Crystal record: MnFeAs2O6 (Cm)

The starting structure is that of BiFeO3 (R3m), with Bi replaced by As and half of the Fe replaced by Mn in one ordered arrangement.

The geometry is from PBE (VASP, 520 eV cutoff) under symmetry constraints.

Computing times, on virtual CPUs of a shared server
Method | k-points | One run
PBE (VASP) | 8×8×4 | 3.5 min on 12 CPUs
One run is the wall time to compute the 10-atom cell from scratch, at fixed geometry with those k-points, plus any analysis of its bands, orbitals and charges, which differs between methods.

A machine-learned potential finds that this structure, once disturbed, distorts and gains at least 6 meV per atom. The density of states is a broadened average over interpolated bands, and can be 20% or more from the value at the Fermi level itself. PBE often misses the gap of magnetic compounds like this one. The formation energy's elemental references include antiferromagnetic fcc Mn. The spins were started parallel, and another order may lie lower. The k-mesh alone can make changes of about 3% in the density of states, so its trend here is hardly resolved.

The crystal is monoclinic, Cm (No. 8), with a = 5.853 Å, b = 5.559 Å, c = 8.248 Å, β = 95.5°. Its sites are O 4b (0.358, 0.230, 0.441), 2a (0.115, 0, 0.224), 4b (0.328, 0.228, 0.941), 2a (0.112, 0, 0.695); Mn 2a (0.076, 0, 0.469); Fe 2a (0.030, 0, 0.988); As 2a (0.430, 0, 0.291), 2a (0.409, 0, 0.795).

Formation energy (eV/atom): PBE gives −1.247
Spin moment per atom (μB): PBE gives 0.83
Volume per atom (Å³): PBE gives 13.36
Density of states at E_F (states/eV per atom): PBE gives 0.32

It has no band gap in PBE, and the states at the Fermi level are mainly Fe d. The machine-learned potential SevenNet-0 has no result, as it relaxes the parent to another structure.